Relaxed structures: SbVC2

Biaxial strain was applied to a sheet of SbVC2 in its plane. Positive strain is tensile. Only the atoms relaxed in the strained cells.

A sheet of SbVC2, relaxed in PBE (GPAW):
4
Lattice="3.2982 0 0 -1.6491 2.8563 0 0 0 16.4268" pbc="T T F"
Sb 1.649 0.952 6.508
C 0 0 7.581
V 0 0 9.557
C 0 1.904 9.925

A sheet of SbVC2, -1.2% biaxial strain in its plane, relaxed in PBE (GPAW):
4
Lattice="3.2584 0 0 -1.6292 2.8219 0 0 0 16.4268" pbc="T T F"
Sb 1.629 0.941 6.49
C 0 0 7.578
V 0 0 9.553
C 0 1.881 9.95

A sheet of SbVC2, +1.2% biaxial strain in its plane, relaxed in PBE (GPAW):
4
Lattice="3.3376 0 0 -1.6688 2.8904 0 0 0 16.4268" pbc="T T F"
Sb 1.669 0.963 6.524
C 0 0 7.583
V 0 0 9.56
C 0 1.927 9.903

A sheet of SbVC2, +2.4% biaxial strain in its plane, relaxed in PBE (GPAW) (doubtful):
4
Lattice="3.3771 0 0 -1.6886 2.9247 0 0 0 16.4268" pbc="T T F"
Sb 1.689 0.975 6.54
C 0 0 7.586
V 0 0 9.563
C 0 1.95 9.882
